Relaxed structures: YZrP2

Films of YZrP2 with (10-10) faces were cut to different thicknesses. Each has the bulk's composition, and bare surfaces. Indices refer to the conventional cell of the ordered crystal (R-3m). On the cubic axes of the simpler crystal in which Y and Zr aren't told apart, (10-10) is of the type {211}. The in-plane lattice was held at the bulk's, and all atoms relaxed.

The (10-10) surface of YZrP2 (R-3m), 5.5 Å film, relaxed in r2SCAN:
20
Lattice="19.09 0 0 0 3.8509 0 0 0 17.3915" pbc="T T F"
Zr 16.684 1.925 6.047
P 10.444 1.925 6.265
Y 12.215 0 6.717
P 18.057 0 6.94
P 14.393 1.925 7.114
P 3.085 1.925 7.205
Y 5.866 1.925 7.659
P 7.715 0 7.985
Zr 15.874 0 8.48
Y 0 1.925 8.696
Zr 9.545 1.925 8.696
Zr 3.216 0 8.911
P 11.375 0 9.407
Y 13.224 1.925 9.733
P 16.005 1.925 10.186
P 4.697 1.925 10.278
P 1.033 0 10.452
Y 6.875 0 10.675
P 8.646 1.925 11.127
Zr 2.406 1.925 11.344

The (10-10) surface of YZrP2 (R-3m), 5.5 Å film, relaxed in PBEsol:
20
Lattice="18.8735 0 0 0 3.8031 0 0 0 17.3915" pbc="T T F"
Zr 16.49 1.902 6.058
P 10.296 1.902 6.27
Y 12.097 0 6.763
P 17.878 0 6.937
P 3.009 1.902 7.224
P 14.209 1.902 7.154
Y 5.782 1.902 7.64
P 7.64 0 7.983
Zr 15.699 0 8.457
Y 0 1.902 8.696
Zr 9.437 1.902 8.696
Zr 3.175 0 8.934
P 11.233 0 9.409
Y 13.092 1.902 9.751
P 4.664 1.902 10.238
P 15.864 1.902 10.168
P 0.996 0 10.454
Y 6.776 0 10.629
P 8.578 1.902 11.121
Zr 2.383 1.902 11.334

The (10-10) surface of YZrP2 (R-3m), 5.5 Å film, relaxed in r2SCAN+D3(BJ):
20
Lattice="18.9918 0 0 0 3.8328 0 0 0 17.3915" pbc="T T F"
Zr 16.606 1.916 6.024
P 10.373 1.916 6.258
Y 12.157 0 6.717
P 17.982 0 6.925
P 14.324 1.916 7.112
P 3.029 1.916 7.215
Y 5.816 1.916 7.653
P 7.666 0 7.99
Zr 15.806 0 8.468
Y 0 1.916 8.696
Zr 9.496 1.916 8.696
Zr 3.186 0 8.924
P 11.326 0 9.402
Y 13.176 1.916 9.739
P 15.963 1.916 10.176
P 4.668 1.916 10.28
P 1.01 0 10.467
Y 6.835 0 10.674
P 8.619 1.916 11.133
Zr 2.386 1.916 11.367

The (10-10) surface of YZrP2 (R-3m), 6.6 Å film, relaxed in r2SCAN:
24
Lattice="19.09 0 0 0 3.8509 0 0 0 18.4894" pbc="T T F"
P 2.203 1.925 6.345
P 10.905 1.925 6.61
Zr 15.827 1.925 6.72
Y 6.359 1.925 6.862
P 17.319 0 7.272
Y 12.552 0 7.485
Zr 3.245 0 7.612
P 7.896 0 7.847
Y 0.131 1.925 8.239
Zr 9.563 1.925 8.676
P 14.328 1.925 8.654
P 4.731 1.925 8.923
P 1.632 0 9.566
P 11.125 0 9.836
Zr 15.891 0 9.813
Y 6.232 0 10.251
P 17.557 1.925 10.643
Zr 3.118 1.925 10.877
Y 12.901 1.925 11.004
P 8.134 1.925 11.217
Y 0.004 0 11.628
Zr 9.626 0 11.77
P 14.548 0 11.88
P 4.161 0 12.145

The (10-10) surface of YZrP2 (R-3m), 6.6 Å film, relaxed in PBEsol:
24
Lattice="18.8735 0 0 0 3.8031 0 0 0 18.4894" pbc="T T F"
P 2.161 1.902 6.369
P 10.735 1.902 6.665
Zr 15.651 1.902 6.733
Y 6.31 1.902 6.893
P 17.148 0 7.286
Y 12.394 0 7.519
Zr 3.216 0 7.641
P 7.825 0 7.87
Y 0.123 1.902 8.266
P 14.147 1.902 8.644
Zr 9.432 1.902 8.767
P 4.675 1.902 8.917
P 1.616 0 9.572
Zr 15.733 0 9.722
P 11.018 0 9.845
Y 6.168 0 10.224
P 17.34 1.902 10.619
Zr 3.075 1.902 10.849
Y 12.771 1.902 10.97
P 8.017 1.902 11.204
Y 18.854 0 11.597
Zr 9.513 0 11.756
P 14.43 0 11.824
P 4.13 0 12.12

The (10-10) surface of YZrP2 (R-3m), 6.6 Å film, relaxed in r2SCAN+D3(BJ):
24
Lattice="18.9918 0 0 0 3.8328 0 0 0 18.4894" pbc="T T F"
P 2.19 1.916 6.339
P 10.837 1.916 6.607
Zr 15.735 1.916 6.715
Y 6.316 1.916 6.85
P 17.232 0 7.273
Y 12.488 0 7.483
Zr 3.232 0 7.615
P 7.85 0 7.846
Y 0.128 1.916 8.241
Zr 9.507 1.916 8.681
P 14.251 1.916 8.657
P 4.708 1.916 8.923
P 1.623 0 9.566
P 11.072 0 9.832
Zr 15.815 0 9.808
Y 6.203 0 10.248
P 17.473 1.916 10.643
Zr 3.098 1.916 10.875
Y 12.835 1.916 11.007
P 8.09 1.916 11.216
Y 0.014 0 11.639
Zr 9.587 0 11.774
P 14.486 0 11.883
P 4.14 0 12.15

The (10-10) surface of YZrP2 (R-3m), 7.7 Å film, relaxed in r2SCAN:
28
Lattice="19.09 0 0 0 3.8509 0 0 0 19.5873" pbc="T T F"
P 2.043 1.925 6.485
P 11.081 1.925 6.498
Y 6.289 1.925 6.623
Zr 15.909 1.925 6.891
P 7.948 0 7.416
Y 12.619 0 7.543
P 17.408 0 7.471
Zr 3.116 0 7.735
Y 0.102 1.925 8.521
Zr 9.572 1.925 8.461
P 4.7 1.925 8.765
P 14.32 1.925 8.787
P 11.02 0 9.738
P 1.707 0 9.849
Y 6.363 0 9.794
Zr 15.908 0 9.794
P 8.026 1.925 10.822
P 17.497 1.925 10.8
Zr 3.154 1.925 11.126
Y 12.625 1.925 11.066
Zr 9.61 0 11.852
Y 0.108 0 12.044
P 14.409 0 12.117
P 4.778 0 12.171
Zr 15.907 1.925 12.696
Y 6.437 1.925 12.965
P 1.646 1.925 13.09
P 10.684 1.925 13.102

The (10-10) surface of YZrP2 (R-3m), 7.7 Å film, relaxed in PBEsol:
28
Lattice="18.8735 0 0 0 3.8031 0 0 0 19.5873" pbc="T T F"
P 2.066 1.902 6.499
P 10.938 1.902 6.518
Y 6.174 1.902 6.659
Zr 15.738 1.902 6.943
P 7.851 0 7.422
P 17.245 0 7.5
Y 12.477 0 7.576
Zr 3.115 0 7.793
Y 0.122 1.902 8.548
Zr 9.43 1.902 8.491
P 4.639 1.902 8.814
P 14.14 1.902 8.811
P 10.889 0 9.722
Y 6.291 0 9.794
Zr 15.728 0 9.794
P 1.694 0 9.865
P 7.943 1.902 10.773
P 17.316 1.902 10.777
Y 12.46 1.902 11.039
Zr 3.152 1.902 11.097
Zr 9.468 0 11.794
Y 0.105 0 12.012
P 14.21 0 12.087
P 4.732 0 12.166
Zr 15.718 1.902 12.644
Y 6.409 1.902 12.928
P 1.644 1.902 13.069
P 10.516 1.902 13.088

The (10-10) surface of YZrP2 (R-3m), 7.7 Å film, relaxed in r2SCAN+D3(BJ):
28
Lattice="18.9918 0 0 0 3.8328 0 0 0 19.5873" pbc="T T F"
P 2.03 1.916 6.479
P 11.016 1.916 6.494
Y 6.236 1.916 6.622
Zr 15.812 1.916 6.885
P 7.901 0 7.416
Y 12.556 0 7.542
P 17.314 0 7.471
Zr 3.101 0 7.74
Y 0.098 1.916 8.523
Zr 9.517 1.916 8.464
P 4.671 1.916 8.777
P 14.241 1.916 8.793
P 10.967 0 9.736
Y 6.331 0 9.794
Zr 15.827 0 9.794
P 1.695 0 9.851
P 7.99 1.916 10.811
P 17.412 1.916 10.794
Zr 3.144 1.916 11.123
Y 12.563 1.916 11.065
Zr 9.56 0 11.847
Y 0.105 0 12.045
P 14.339 0 12.116
P 4.761 0 12.171
Zr 15.841 1.916 12.702
Y 6.425 1.916 12.965
P 1.645 1.916 13.094
P 10.631 1.916 13.108

The (10-10) surface of YZrP2 (R-3m), 8.8 Å film, relaxed in r2SCAN:
32
Lattice="19.09 0 0 0 3.8509 0 0 0 20.6852" pbc="T T F"
P 10.823 1.925 6.331
P 2.963 1.925 6.583
Zr 16.254 1.925 6.581
Y 5.879 1.925 6.938
Y 12.417 0 7.23
P 17.743 0 7.227
P 7.693 0 7.547
Zr 3.3 0 8.228
P 14.398 1.925 8.211
Zr 9.416 1.925 8.362
Y 0.261 1.925 8.55
Zr 16.001 0 9.386
P 4.769 1.925 9.353
P 10.861 0 9.564
P 1.603 0 10.096
Y 6.501 0 10.166
Y 12.589 1.925 10.519
P 17.487 1.925 10.589
P 8.229 1.925 11.121
P 14.321 0 11.332
Zr 3.089 1.925 11.299
Y 18.829 0 12.135
Zr 9.674 0 12.323
P 4.691 0 12.474
Zr 15.79 1.925 12.457
P 11.397 1.925 13.139
P 1.347 1.925 13.458
Y 6.673 1.925 13.456
Y 13.211 0 13.747
Zr 2.836 0 14.104
P 16.127 0 14.102
P 8.267 0 14.354

The (10-10) surface of YZrP2 (R-3m), 8.8 Å film, relaxed in PBEsol:
32
Lattice="18.8735 0 0 0 3.8031 0 0 0 20.6852" pbc="T T F"
P 10.677 1.902 6.404
P 2.953 1.902 6.598
Zr 16.046 1.902 6.643
Y 5.821 1.902 6.949
Y 12.269 0 7.31
P 17.549 0 7.261
P 7.626 0 7.562
Zr 3.265 0 8.259
P 14.214 1.902 8.274
Zr 9.278 1.902 8.45
Y 0.266 1.902 8.571
P 4.714 1.902 9.343
Zr 15.828 0 9.405
P 10.736 0 9.609
P 1.572 0 10.104
Y 6.429 0 10.142
Y 12.445 1.902 10.543
P 17.302 1.902 10.581
P 8.138 1.902 11.076
P 14.16 0 11.342
Zr 3.046 1.902 11.28
Y 18.607 0 12.115
Zr 9.596 0 12.235
P 4.66 0 12.411
Zr 15.608 1.902 12.427
P 11.247 1.902 13.124
P 1.325 1.902 13.424
Y 6.604 1.902 13.375
Y 13.053 0 13.736
Zr 2.827 0 14.043
P 15.92 0 14.088
P 8.197 0 14.281

The (10-10) surface of YZrP2 (R-3m), 8.8 Å film, relaxed in r2SCAN+D3(BJ):
32
Lattice="18.9918 0 0 0 3.8328 0 0 0 20.6852" pbc="T T F"
P 10.76 1.916 6.34
P 2.914 1.916 6.589
Zr 16.152 1.916 6.575
Y 5.837 1.916 6.934
Y 12.357 0 7.241
P 17.646 0 7.224
P 7.648 0 7.547
Zr 3.273 0 8.235
P 14.321 1.916 8.228
Zr 9.36 1.916 8.374
Y 0.26 1.916 8.54
P 4.741 1.916 9.349
Zr 15.923 0 9.389
P 10.805 0 9.573
P 1.585 0 10.102
Y 6.466 0 10.161
Y 12.526 1.916 10.524
P 17.406 1.916 10.583
P 8.187 1.916 11.112
P 14.251 0 11.336
Zr 3.069 1.916 11.296
Y 18.731 0 12.145
Zr 9.632 0 12.311
Zr 15.719 1.916 12.45
P 4.671 0 12.457
P 11.343 1.916 13.138
Y 6.635 1.916 13.444
P 1.346 1.916 13.461
Y 13.155 0 13.751
Zr 2.839 0 14.11
P 16.078 0 14.096
P 8.232 0 14.345
